Relaxed structures: Pd3In3Sn2

Hydrostatic pressure was applied to Pd3In3Sn2. The atoms and the lattice relaxed at each pressure.

Pd3In3Sn2 (R3m), unstable to distortion according to a learned potential, relaxed in PBE (VASP):
{"group": "R3m", "cell": {"a": 4.541, "c": 30.566}, "sites": [["In", "3a", 0, 0, 0.0796], ["In", "3a", 0, 0, 0.2611], ["In", "3a", 0, 0, 0.8676], ["Pd", "3a", 0, 0, 0.3841], ["Pd", "3a", 0, 0, 0.6734], ["Pd", "3a", 0, 0, 0.774], ["Sn", "3a", 0, 0, 0.4777], ["Sn", "3a", 0, 0, 0.9824]]}

Pd3In3Sn2 (R3m), at 2 GPa, relaxed in PBE (VASP):
{"group": "R3m", "cell": {"a": 4.516, "c": 29.791}, "sites": [["In", "3a", 0, 0, 0.0802], ["In", "3a", 0, 0, 0.2604], ["In", "3a", 0, 0, 0.8689], ["Pd", "3a", 0, 0, 0.3833], ["Pd", "3a", 0, 0, 0.672], ["Pd", "3a", 0, 0, 0.7746], ["Sn", "3a", 0, 0, 0.4796], ["Sn", "3a", 0, 0, 0.981]]}

Pd3In3Sn2 (R3m), at 4 GPa, relaxed in PBE (VASP):
{"group": "R3m", "cell": {"a": 4.497, "c": 29.155}, "sites": [["In", "3a", 0, 0, 0.1302], ["In", "3a", 0, 0, 0.7399], ["In", "3a", 0, 0, 0.9191], ["Pd", "3a", 0, 0, 0.2252], ["Pd", "3a", 0, 0, 0.3292], ["Pd", "3a", 0, 0, 0.6177], ["Sn", "3a", 0, 0, 0.0196], ["Sn", "3a", 0, 0, 0.5191]]}

Pd3In3Sn2 (R3m), at 6 GPa, relaxed in PBE (VASP):
{"group": "R3m", "cell": {"a": 4.484, "c": 28.575}, "sites": [["In", "3a", 0, 0, 0.1295], ["In", "3a", 0, 0, 0.74], ["In", "3a", 0, 0, 0.9181], ["Pd", "3a", 0, 0, 0.2253], ["Pd", "3a", 0, 0, 0.3305], ["Pd", "3a", 0, 0, 0.6189], ["Sn", "3a", 0, 0, 0.0197], ["Sn", "3a", 0, 0, 0.5181]]}
